Relaxed structures: CuSbS2

Biaxial strain was applied to CuSbS2 in the (001) plane. Positive strain is tensile. The atoms and the rest of the lattice relaxed, so that the only stress is the imposed one.

CuSbS2 (Pnma), relaxed in WC (SIESTA):
{"group": "Pnma", "cell": {"a": 6.053, "b": 3.809, "c": 14.224}, "sites": [["Cu", "4c", 0.248, 0.25, 0.8289], ["S", "4c", 0.1237, 0.25, 0.678], ["S", "4c", 0.1283, 0.75, 0.9048], ["Sb", "4c", 0.2214, 0.75, 0.5588]]}

CuSbS2 (Pnma), -0.8% biaxial strain in the (001) plane, relaxed in HSE06 (our DFT code):
{"group": "Pnma", "cell": {"a": 6.019, "b": 3.776, "c": 14.674}, "sites": [["Cu", "4c", 0.2496, 0.75, 0.3278], ["S", "4c", 0.1262, 0.75, 0.9058], ["S", "4c", 0.1342, 0.25, 0.6765], ["Sb", "4c", 0.2298, 0.75, 0.5655]]}

CuSbS2 (Pnma), -0.8% biaxial strain in the (001) plane, relaxed in PBEsol (our DFT code):
{"group": "Pnma", "cell": {"a": 5.964, "b": 3.735, "c": 14.235}, "sites": [["Cu", "4c", 0.2468, 0.25, 0.8279], ["S", "4c", 0.1238, 0.25, 0.6781], ["S", "4c", 0.1261, 0.75, 0.9044], ["Sb", "4c", 0.2207, 0.75, 0.5595]]}

CuSbS2 (Pnma), -0.8% biaxial strain in the (001) plane, relaxed in r2SCAN (our DFT code):
{"group": "Pnma", "cell": {"a": 6.034, "b": 3.762, "c": 14.661}, "sites": [["Cu", "4c", 0.2463, 0.25, 0.8259], ["S", "4c", 0.1234, 0.25, 0.6786], ["S", "4c", 0.1241, 0.75, 0.9009], ["Sb", "4c", 0.2284, 0.75, 0.5665]]}

CuSbS2 (Pnma), -0.8% biaxial strain in the (001) plane, relaxed in r2SCAN+D3(BJ)-ATM (our DFT code):
{"group": "Pnma", "cell": {"a": 5.998, "b": 3.743, "c": 14.518}, "sites": [["Cu", "4c", 0.2456, 0.25, 0.8261], ["S", "4c", 0.1234, 0.25, 0.6782], ["S", "4c", 0.1235, 0.75, 0.902], ["Sb", "4c", 0.2254, 0.75, 0.5644]]}

CuSbS2 (Pnma), -0.8% biaxial strain in the (001) plane, relaxed in WC (SIESTA):
{"group": "Pnma", "cell": {"a": 6.004, "b": 3.779, "c": 14.328}, "sites": [["Cu", "4c", 0.248, 0.25, 0.8286], ["S", "4c", 0.126, 0.25, 0.6784], ["S", "4c", 0.1299, 0.75, 0.9057], ["Sb", "4c", 0.2199, 0.75, 0.5591]]}

CuSbS2 (Pnma), -1.6% biaxial strain in the (001) plane, relaxed in HSE06 (our DFT code):
{"group": "Pnma", "cell": {"a": 5.97, "b": 3.746, "c": 14.767}, "sites": [["Cu", "4c", 0.25, 0.25, 0.8276], ["S", "4c", 0.1276, 0.75, 0.9065], ["S", "4c", 0.1359, 0.25, 0.6769], ["Sb", "4c", 0.2282, 0.75, 0.5656]]}

CuSbS2 (Pnma), -1.6% biaxial strain in the (001) plane, relaxed in PBEsol (our DFT code):
{"group": "Pnma", "cell": {"a": 5.916, "b": 3.705, "c": 14.338}, "sites": [["Cu", "4c", 0.247, 0.25, 0.8275], ["S", "4c", 0.1263, 0.25, 0.6785], ["S", "4c", 0.1278, 0.75, 0.9052], ["Sb", "4c", 0.2194, 0.75, 0.5599]]}

CuSbS2 (Pnma), -1.6% biaxial strain in the (001) plane, relaxed in r2SCAN (our DFT code):
{"group": "Pnma", "cell": {"a": 5.985, "b": 3.732, "c": 14.765}, "sites": [["Cu", "4c", 0.2459, 0.25, 0.8256], ["S", "4c", 0.125, 0.25, 0.6791], ["S", "4c", 0.1255, 0.75, 0.9017], ["Sb", "4c", 0.2267, 0.75, 0.5668]]}

CuSbS2 (Pnma), -1.6% biaxial strain in the (001) plane, relaxed in r2SCAN+D3(BJ)-ATM (our DFT code):
{"group": "Pnma", "cell": {"a": 5.95, "b": 3.713, "c": 14.621}, "sites": [["Cu", "4c", 0.2454, 0.25, 0.8257], ["S", "4c", 0.125, 0.75, 0.9028], ["S", "4c", 0.1253, 0.25, 0.6787], ["Sb", "4c", 0.2239, 0.75, 0.5647]]}

CuSbS2 (Pnma), -1.6% biaxial strain in the (001) plane, relaxed in WC (SIESTA):
{"group": "Pnma", "cell": {"a": 5.956, "b": 3.748, "c": 14.436}, "sites": [["Cu", "4c", 0.2484, 0.25, 0.8283], ["S", "4c", 0.1288, 0.25, 0.6789], ["S", "4c", 0.1319, 0.75, 0.9065], ["Sb", "4c", 0.2188, 0.75, 0.5595]]}

CuSbS2 (Pnma), -2.4% biaxial strain in the (001) plane, relaxed in HSE06 (our DFT code):
{"group": "Pnma", "cell": {"a": 5.922, "b": 3.715, "c": 14.873}, "sites": [["Cu", "4c", 0.2498, 0.25, 0.8275], ["S", "4c", 0.1293, 0.75, 0.9075], ["S", "4c", 0.1378, 0.25, 0.6776], ["Sb", "4c", 0.2264, 0.75, 0.5661]]}

CuSbS2 (Pnma), -2.4% biaxial strain in the (001) plane, relaxed in PBEsol (our DFT code):
{"group": "Pnma", "cell": {"a": 5.868, "b": 3.675, "c": 14.445}, "sites": [["Cu", "4c", 0.2474, 0.25, 0.8272], ["S", "4c", 0.1291, 0.25, 0.679], ["S", "4c", 0.1297, 0.75, 0.906], ["Sb", "4c", 0.2182, 0.75, 0.5603]]}

CuSbS2 (Pnma), -2.4% biaxial strain in the (001) plane, relaxed in r2SCAN (our DFT code):
{"group": "Pnma", "cell": {"a": 5.937, "b": 3.701, "c": 14.876}, "sites": [["Cu", "4c", 0.2458, 0.25, 0.8252], ["S", "4c", 0.127, 0.25, 0.6797], ["S", "4c", 0.1271, 0.75, 0.9025], ["Sb", "4c", 0.2254, 0.75, 0.5673]]}

CuSbS2 (Pnma), -2.4% biaxial strain in the (001) plane, relaxed in r2SCAN+D3(BJ)-ATM (our DFT code):
{"group": "Pnma", "cell": {"a": 5.902, "b": 3.683, "c": 14.729}, "sites": [["Cu", "4c", 0.2453, 0.25, 0.8254], ["S", "4c", 0.1267, 0.75, 0.9036], ["S", "4c", 0.1275, 0.25, 0.6792], ["Sb", "4c", 0.2226, 0.75, 0.5652]]}

CuSbS2 (Pnma), -2.4% biaxial strain in the (001) plane, relaxed in WC (SIESTA):
{"group": "Pnma", "cell": {"a": 5.907, "b": 3.718, "c": 14.544}, "sites": [["Cu", "4c", 0.2483, 0.25, 0.828], ["S", "4c", 0.1313, 0.25, 0.6794], ["S", "4c", 0.1336, 0.75, 0.9074], ["Sb", "4c", 0.2174, 0.75, 0.5599]]}

CuSbS2 (Pnma), -2.4% biaxial strain in the (001) plane, other dimensions held, relaxed in HSE06 (our DFT code):
{"group": "Pnma", "cell": {"a": 5.922, "b": 3.715, "c": 14.588}, "sites": [["Cu", "4c", 0.2477, 0.25, 0.8272], ["S", "4c", 0.1258, 0.75, 0.9075], ["S", "4c", 0.1343, 0.25, 0.6763], ["Sb", "4c", 0.2234, 0.75, 0.563]]}

CuSbS2 (Pnma), -2.4% biaxial strain in the (001) plane, other dimensions held, relaxed in PBEsol (our DFT code):
{"group": "Pnma", "cell": {"a": 5.868, "b": 3.675, "c": 14.135}, "sites": [["Cu", "4c", 0.2458, 0.25, 0.8275], ["S", "4c", 0.1258, 0.75, 0.9058], ["S", "4c", 0.126, 0.25, 0.6779], ["Sb", "4c", 0.2152, 0.75, 0.5572]]}

CuSbS2 (Pnma), -2.4% biaxial strain in the (001) plane, other dimensions held, relaxed in r2SCAN (our DFT code):
{"group": "Pnma", "cell": {"a": 5.937, "b": 3.701, "c": 14.56}, "sites": [["Cu", "4c", 0.2454, 0.25, 0.8257], ["S", "4c", 0.1248, 0.75, 0.9033], ["S", "4c", 0.1256, 0.25, 0.6784], ["Sb", "4c", 0.2229, 0.75, 0.5637]]}

CuSbS2 (Pnma), -2.4% biaxial strain in the (001) plane, other dimensions held, relaxed in r2SCAN+D3(BJ)-ATM (our DFT code):
{"group": "Pnma", "cell": {"a": 5.902, "b": 3.683, "c": 14.414}, "sites": [["Cu", "4c", 0.2447, 0.25, 0.8258], ["S", "4c", 0.124, 0.75, 0.9041], ["S", "4c", 0.1256, 0.25, 0.6779], ["Sb", "4c", 0.22, 0.75, 0.5617]]}

CuSbS2 (Pnma), -2.4% biaxial strain in the (001) plane, other dimensions held, relaxed in WC (SIESTA):
{"group": "Pnma", "cell": {"a": 5.907, "b": 3.718, "c": 14.222}, "sites": [["Cu", "4c", 0.2467, 0.25, 0.8281], ["S", "4c", 0.1278, 0.25, 0.6782], ["S", "4c", 0.1293, 0.75, 0.9067], ["Sb", "4c", 0.2146, 0.75, 0.5571]]}
